Relaxed structures: NbSi7C8

Biaxial strain was applied to NbSi7C8 in the (0001) plane. Positive strain is tensile. Indices refer to the conventional cell of the ordered crystal (P3m1). The atoms and the rest of the lattice relaxed, so that the only stress is the imposed one.

NbSi7C8 (P3m1), -1.5% biaxial strain in the (0001) plane, relaxed in PBEsol (VASP):
{"group": "P3m1", "cell": {"a": 3.057, "c": 20.782}, "sites": [["C", "1a", 0, 0, 0.0061], ["C", "1a", 0, 0, 0.249], ["C", "1a", 0, 0, 0.4918], ["C", "1a", 0, 0, 0.764], ["C", "1b", "1/3", "2/3", 0.1272], ["C", "1b", "1/3", "2/3", 0.6128], ["C", "1c", "2/3", "1/3", 0.3701], ["C", "1c", "2/3", "1/3", 0.8844], ["Nb", "1b", "1/3", "2/3", 0.7159], ["Si", "1a", 0, 0, 0.0972], ["Si", "1a", 0, 0, 0.3401], ["Si", "1a", 0, 0, 0.5834], ["Si", "1a", 0, 0, 0.8543], ["Si", "1b", "1/3", "2/3", 0.2186], ["Si", "1c", "2/3", "1/3", 0.4615], ["Si", "1c", "2/3", "1/3", 0.9756]]}

NbSi7C8 (P3m1), +1.5% biaxial strain in the (0001) plane, relaxed in PBEsol (VASP):
{"group": "P3m1", "cell": {"a": 3.15, "c": 20.612}, "sites": [["C", "1a", 0, 0, 0.0053], ["C", "1a", 0, 0, 0.2487], ["C", "1a", 0, 0, 0.4919], ["C", "1a", 0, 0, 0.7624], ["C", "1b", "1/3", "2/3", 0.1266], ["C", "1b", "1/3", "2/3", 0.613], ["C", "1c", "2/3", "1/3", 0.37], ["C", "1c", "2/3", "1/3", 0.8832], ["Nb", "1b", "1/3", "2/3", 0.717], ["Si", "1a", 0, 0, 0.0974], ["Si", "1a", 0, 0, 0.3408], ["Si", "1a", 0, 0, 0.5846], ["Si", "1a", 0, 0, 0.8539], ["Si", "1b", "1/3", "2/3", 0.219], ["Si", "1c", "2/3", "1/3", 0.4624], ["Si", "1c", "2/3", "1/3", 0.9756]]}

NbSi7C8 (P3m1), +3% biaxial strain in the (0001) plane, relaxed in PBEsol (VASP):
{"group": "P3m1", "cell": {"a": 3.196, "c": 20.531}, "sites": [["C", "1a", 0, 0, 0.0049], ["C", "1a", 0, 0, 0.2486], ["C", "1a", 0, 0, 0.4921], ["C", "1a", 0, 0, 0.7616], ["C", "1b", "1/3", "2/3", 0.1263], ["C", "1b", "1/3", "2/3", 0.6133], ["C", "1c", "2/3", "1/3", 0.37], ["C", "1c", "2/3", "1/3", 0.8827], ["Nb", "1b", "1/3", "2/3", 0.7176], ["Si", "1a", 0, 0, 0.0975], ["Si", "1a", 0, 0, 0.3411], ["Si", "1a", 0, 0, 0.5852], ["Si", "1a", 0, 0, 0.8536], ["Si", "1b", "1/3", "2/3", 0.2192], ["Si", "1c", "2/3", "1/3", 0.4629], ["Si", "1c", "2/3", "1/3", 0.9755]]}

NbSi7C8 (P3m1), +3% biaxial strain in the (0001) plane, other dimensions held, relaxed in PBEsol (VASP):
{"group": "P3m1", "cell": {"a": 3.196, "c": 20.695}, "sites": [["C", "1a", 0, 0, 0.005], ["C", "1a", 0, 0, 0.2487], ["C", "1a", 0, 0, 0.4921], ["C", "1a", 0, 0, 0.7618], ["C", "1b", "1/3", "2/3", 0.1265], ["C", "1b", "1/3", "2/3", 0.6134], ["C", "1c", "2/3", "1/3", 0.3701], ["C", "1c", "2/3", "1/3", 0.8829], ["Nb", "1b", "1/3", "2/3", 0.7175], ["Si", "1a", 0, 0, 0.0974], ["Si", "1a", 0, 0, 0.341], ["Si", "1a", 0, 0, 0.585], ["Si", "1a", 0, 0, 0.8535], ["Si", "1b", "1/3", "2/3", 0.2191], ["Si", "1c", "2/3", "1/3", 0.4627], ["Si", "1c", "2/3", "1/3", 0.9754]]}
